Relaxed structures: Ga8TeSe4S3

Biaxial strain was applied to Ga8TeSe4S3 in the (0001) plane. Positive strain is tensile. Indices refer to the conventional cell of the ordered crystal (P3m1). The atoms and the rest of the lattice relaxed, so that the only stress is the imposed one.

Ga8TeSe4S3 (P3m1), relaxed in rev-vdW-DF2 (VASP):
{"group": "P3m1", "cell": {"a": 3.764, "c": 31.827}, "sites": [["Ga", "1a", 0, 0, 0.7064], ["Ga", "1a", 0, 0, 0.7835], ["Ga", "1b", "1/3", "2/3", 0.0363], ["Ga", "1b", "1/3", "2/3", 0.4621], ["Ga", "1b", "1/3", "2/3", 0.5392], ["Ga", "1b", "1/3", "2/3", 0.9597], ["Ga", "1c", "2/3", "1/3", 0.2158], ["Ga", "1c", "2/3", "1/3", 0.293], ["S", "1b", "1/3", "2/3", 0.1837], ["S", "1b", "1/3", "2/3", 0.6743], ["S", "1c", "2/3", "1/3", 0.43], ["Se", "1a", 0, 0, 0.9221], ["Se", "1b", "1/3", "2/3", 0.3302], ["Se", "1b", "1/3", "2/3", 0.8208], ["Se", "1c", "2/3", "1/3", 0.5765], ["Te", "1a", 0, 0, 0.0813]]}

Ga8TeSe4S3 (P3m1), -0.8% biaxial strain in the (0001) plane, relaxed in HSE06+D3 (VASP):
{"group": "P3m1", "cell": {"a": 3.702, "c": 32.697}, "sites": [["Ga", "1a", 0, 0, 0.7079], ["Ga", "1a", 0, 0, 0.7829], ["Ga", "1b", "1/3", "2/3", 0.0351], ["Ga", "1b", "1/3", "2/3", 0.4629], ["Ga", "1b", "1/3", "2/3", 0.5379], ["Ga", "1b", "1/3", "2/3", 0.9606], ["Ga", "1c", "2/3", "1/3", 0.217], ["Ga", "1c", "2/3", "1/3", 0.292], ["S", "1b", "1/3", "2/3", 0.186], ["S", "1b", "1/3", "2/3", 0.6769], ["S", "1c", "2/3", "1/3", 0.432], ["Se", "1a", 0, 0, 0.9245], ["Se", "1b", "1/3", "2/3", 0.3279], ["Se", "1b", "1/3", "2/3", 0.8188], ["Se", "1c", "2/3", "1/3", 0.5739], ["Te", "1a", 0, 0, 0.0787]]}

Ga8TeSe4S3 (P3m1), -0.8% biaxial strain in the (0001) plane, relaxed in rev-vdW-DF2 (VASP):
{"group": "P3m1", "cell": {"a": 3.734, "c": 31.976}, "sites": [["Ga", "1a", 0, 0, 0.7067], ["Ga", "1a", 0, 0, 0.7834], ["Ga", "1b", "1/3", "2/3", 0.0361], ["Ga", "1b", "1/3", "2/3", 0.4623], ["Ga", "1b", "1/3", "2/3", 0.539], ["Ga", "1b", "1/3", "2/3", 0.9599], ["Ga", "1c", "2/3", "1/3", 0.2161], ["Ga", "1c", "2/3", "1/3", 0.2928], ["S", "1b", "1/3", "2/3", 0.1836], ["S", "1b", "1/3", "2/3", 0.6743], ["S", "1c", "2/3", "1/3", 0.4299], ["Se", "1a", 0, 0, 0.9221], ["Se", "1b", "1/3", "2/3", 0.3303], ["Se", "1b", "1/3", "2/3", 0.8209], ["Se", "1c", "2/3", "1/3", 0.5765], ["Te", "1a", 0, 0, 0.0813]]}

Ga8TeSe4S3 (P3m1), -0.8% biaxial strain in the (0001) plane, relaxed in r2SCAN+D3(BJ) (VASP):
{"group": "P3m1", "cell": {"a": 3.702, "c": 32.008}, "sites": [["Ga", "1a", 0, 0, 0.7069], ["Ga", "1a", 0, 0, 0.7829], ["Ga", "1b", "1/3", "2/3", 0.0354], ["Ga", "1b", "1/3", "2/3", 0.4626], ["Ga", "1b", "1/3", "2/3", 0.5386], ["Ga", "1b", "1/3", "2/3", 0.96], ["Ga", "1c", "2/3", "1/3", 0.2169], ["Ga", "1c", "2/3", "1/3", 0.293], ["S", "1b", "1/3", "2/3", 0.1852], ["S", "1b", "1/3", "2/3", 0.6752], ["S", "1c", "2/3", "1/3", 0.4308], ["Se", "1a", 0, 0, 0.923], ["Se", "1b", "1/3", "2/3", 0.3297], ["Se", "1b", "1/3", "2/3", 0.8197], ["Se", "1c", "2/3", "1/3", 0.5753], ["Te", "1a", 0, 0, 0.0799]]}

Ga8TeSe4S3 (P3m1), -1.6% biaxial strain in the (0001) plane, relaxed in HSE06+D3 (VASP):
{"group": "P3m1", "cell": {"a": 3.672, "c": 32.787}, "sites": [["Ga", "1a", 0, 0, 0.708], ["Ga", "1a", 0, 0, 0.7828], ["Ga", "1b", "1/3", "2/3", 0.0352], ["Ga", "1b", "1/3", "2/3", 0.4628], ["Ga", "1b", "1/3", "2/3", 0.5375], ["Ga", "1b", "1/3", "2/3", 0.961], ["Ga", "1c", "2/3", "1/3", 0.2171], ["Ga", "1c", "2/3", "1/3", 0.2918], ["S", "1b", "1/3", "2/3", 0.1858], ["S", "1b", "1/3", "2/3", 0.6767], ["S", "1c", "2/3", "1/3", 0.4315], ["Se", "1a", 0, 0, 0.9245], ["Se", "1b", "1/3", "2/3", 0.3281], ["Se", "1b", "1/3", "2/3", 0.8191], ["Se", "1c", "2/3", "1/3", 0.5739], ["Te", "1a", 0, 0, 0.0792]]}

Ga8TeSe4S3 (P3m1), -1.6% biaxial strain in the (0001) plane, relaxed in rev-vdW-DF2 (VASP):
{"group": "P3m1", "cell": {"a": 3.704, "c": 32.118}, "sites": [["Ga", "1a", 0, 0, 0.7069], ["Ga", "1a", 0, 0, 0.7833], ["Ga", "1b", "1/3", "2/3", 0.0359], ["Ga", "1b", "1/3", "2/3", 0.4623], ["Ga", "1b", "1/3", "2/3", 0.5386], ["Ga", "1b", "1/3", "2/3", 0.9601], ["Ga", "1c", "2/3", "1/3", 0.2163], ["Ga", "1c", "2/3", "1/3", 0.2926], ["S", "1b", "1/3", "2/3", 0.1835], ["S", "1b", "1/3", "2/3", 0.6742], ["S", "1c", "2/3", "1/3", 0.4296], ["Se", "1a", 0, 0, 0.9221], ["Se", "1b", "1/3", "2/3", 0.3304], ["Se", "1b", "1/3", "2/3", 0.8211], ["Se", "1c", "2/3", "1/3", 0.5765], ["Te", "1a", 0, 0, 0.0815]]}

Ga8TeSe4S3 (P3m1), -1.6% biaxial strain in the (0001) plane, relaxed in r2SCAN+D3(BJ) (VASP):
{"group": "P3m1", "cell": {"a": 3.672, "c": 32.137}, "sites": [["Ga", "1a", 0, 0, 0.7072], ["Ga", "1a", 0, 0, 0.7829], ["Ga", "1b", "1/3", "2/3", 0.0355], ["Ga", "1b", "1/3", "2/3", 0.4624], ["Ga", "1b", "1/3", "2/3", 0.538], ["Ga", "1b", "1/3", "2/3", 0.9604], ["Ga", "1c", "2/3", "1/3", 0.2171], ["Ga", "1c", "2/3", "1/3", 0.2928], ["S", "1b", "1/3", "2/3", 0.1851], ["S", "1b", "1/3", "2/3", 0.6752], ["S", "1c", "2/3", "1/3", 0.4304], ["Se", "1a", 0, 0, 0.9232], ["Se", "1b", "1/3", "2/3", 0.3298], ["Se", "1b", "1/3", "2/3", 0.8199], ["Se", "1c", "2/3", "1/3", 0.575], ["Te", "1a", 0, 0, 0.0802]]}

Ga8TeSe4S3 (P3m1), -2.4% biaxial strain in the (0001) plane, relaxed in HSE06+D3 (VASP):
{"group": "P3m1", "cell": {"a": 3.643, "c": 32.944}, "sites": [["Ga", "1a", 0, 0, 0.7083], ["Ga", "1a", 0, 0, 0.7827], ["Ga", "1b", "1/3", "2/3", 0.0345], ["Ga", "1b", "1/3", "2/3", 0.4634], ["Ga", "1b", "1/3", "2/3", 0.5377], ["Ga", "1b", "1/3", "2/3", 0.9606], ["Ga", "1c", "2/3", "1/3", 0.2173], ["Ga", "1c", "2/3", "1/3", 0.2917], ["S", "1b", "1/3", "2/3", 0.1857], ["S", "1b", "1/3", "2/3", 0.6767], ["S", "1c", "2/3", "1/3", 0.4318], ["Se", "1a", 0, 0, 0.9239], ["Se", "1b", "1/3", "2/3", 0.3283], ["Se", "1b", "1/3", "2/3", 0.8193], ["Se", "1c", "2/3", "1/3", 0.5743], ["Te", "1a", 0, 0, 0.0787]]}

Ga8TeSe4S3 (P3m1), -2.4% biaxial strain in the (0001) plane, relaxed in rev-vdW-DF2 (VASP):
{"group": "P3m1", "cell": {"a": 3.674, "c": 32.267}, "sites": [["Ga", "1a", 0, 0, 0.707], ["Ga", "1a", 0, 0, 0.783], ["Ga", "1b", "1/3", "2/3", 0.0356], ["Ga", "1b", "1/3", "2/3", 0.4625], ["Ga", "1b", "1/3", "2/3", 0.5385], ["Ga", "1b", "1/3", "2/3", 0.9602], ["Ga", "1c", "2/3", "1/3", 0.2166], ["Ga", "1c", "2/3", "1/3", 0.2926], ["S", "1b", "1/3", "2/3", 0.1836], ["S", "1b", "1/3", "2/3", 0.6741], ["S", "1c", "2/3", "1/3", 0.4296], ["Se", "1a", 0, 0, 0.9219], ["Se", "1b", "1/3", "2/3", 0.3306], ["Se", "1b", "1/3", "2/3", 0.8211], ["Se", "1c", "2/3", "1/3", 0.5765], ["Te", "1a", 0, 0, 0.0814]]}

Ga8TeSe4S3 (P3m1), -2.4% biaxial strain in the (0001) plane, relaxed in r2SCAN+D3(BJ) (VASP):
{"group": "P3m1", "cell": {"a": 3.642, "c": 32.267}, "sites": [["Ga", "1a", 0, 0, 0.7075], ["Ga", "1a", 0, 0, 0.7829], ["Ga", "1b", "1/3", "2/3", 0.0353], ["Ga", "1b", "1/3", "2/3", 0.4625], ["Ga", "1b", "1/3", "2/3", 0.5378], ["Ga", "1b", "1/3", "2/3", 0.9606], ["Ga", "1c", "2/3", "1/3", 0.2171], ["Ga", "1c", "2/3", "1/3", 0.2925], ["S", "1b", "1/3", "2/3", 0.1848], ["S", "1b", "1/3", "2/3", 0.6752], ["S", "1c", "2/3", "1/3", 0.4302], ["Se", "1a", 0, 0, 0.9231], ["Se", "1b", "1/3", "2/3", 0.3298], ["Se", "1b", "1/3", "2/3", 0.8202], ["Se", "1c", "2/3", "1/3", 0.5751], ["Te", "1a", 0, 0, 0.0804]]}

Ga8TeSe4S3 (P3m1), -2.4% biaxial strain in the (0001) plane, other dimensions held, relaxed in HSE06+D3 (VASP):
{"group": "P3m1", "cell": {"a": 3.643, "c": 32.541}, "sites": [["Ga", "1a", 0, 0, 0.7079], ["Ga", "1a", 0, 0, 0.7831], ["Ga", "1b", "1/3", "2/3", 0.035], ["Ga", "1b", "1/3", "2/3", 0.4628], ["Ga", "1b", "1/3", "2/3", 0.538], ["Ga", "1b", "1/3", "2/3", 0.9604], ["Ga", "1c", "2/3", "1/3", 0.2169], ["Ga", "1c", "2/3", "1/3", 0.2921], ["S", "1b", "1/3", "2/3", 0.1849], ["S", "1b", "1/3", "2/3", 0.676], ["S", "1c", "2/3", "1/3", 0.4309], ["Se", "1a", 0, 0, 0.9233], ["Se", "1b", "1/3", "2/3", 0.329], ["Se", "1b", "1/3", "2/3", 0.82], ["Se", "1c", "2/3", "1/3", 0.575], ["Te", "1a", 0, 0, 0.0797]]}

Ga8TeSe4S3 (P3m1), -2.4% biaxial strain in the (0001) plane, other dimensions held, relaxed in rev-vdW-DF2 (VASP):
{"group": "P3m1", "cell": {"a": 3.674, "c": 31.822}, "sites": [["Ga", "1a", 0, 0, 0.7067], ["Ga", "1a", 0, 0, 0.7835], ["Ga", "1b", "1/3", "2/3", 0.0361], ["Ga", "1b", "1/3", "2/3", 0.4621], ["Ga", "1b", "1/3", "2/3", 0.5389], ["Ga", "1b", "1/3", "2/3", 0.9598], ["Ga", "1c", "2/3", "1/3", 0.216], ["Ga", "1c", "2/3", "1/3", 0.2928], ["S", "1b", "1/3", "2/3", 0.1826], ["S", "1b", "1/3", "2/3", 0.6734], ["S", "1c", "2/3", "1/3", 0.4288], ["Se", "1a", 0, 0, 0.9211], ["Se", "1b", "1/3", "2/3", 0.3313], ["Se", "1b", "1/3", "2/3", 0.822], ["Se", "1c", "2/3", "1/3", 0.5774], ["Te", "1a", 0, 0, 0.0824]]}

Ga8TeSe4S3 (P3m1), -2.4% biaxial strain in the (0001) plane, other dimensions held, relaxed in r2SCAN+D3(BJ) (VASP):
{"group": "P3m1", "cell": {"a": 3.642, "c": 31.869}, "sites": [["Ga", "1a", 0, 0, 0.707], ["Ga", "1a", 0, 0, 0.7831], ["Ga", "1b", "1/3", "2/3", 0.0355], ["Ga", "1b", "1/3", "2/3", 0.4623], ["Ga", "1b", "1/3", "2/3", 0.5385], ["Ga", "1b", "1/3", "2/3", 0.96], ["Ga", "1c", "2/3", "1/3", 0.2167], ["Ga", "1c", "2/3", "1/3", 0.2928], ["S", "1b", "1/3", "2/3", 0.1841], ["S", "1b", "1/3", "2/3", 0.6744], ["S", "1c", "2/3", "1/3", 0.4297], ["Se", "1a", 0, 0, 0.9222], ["Se", "1b", "1/3", "2/3", 0.3305], ["Se", "1b", "1/3", "2/3", 0.8209], ["Se", "1c", "2/3", "1/3", 0.5761], ["Te", "1a", 0, 0, 0.081]]}
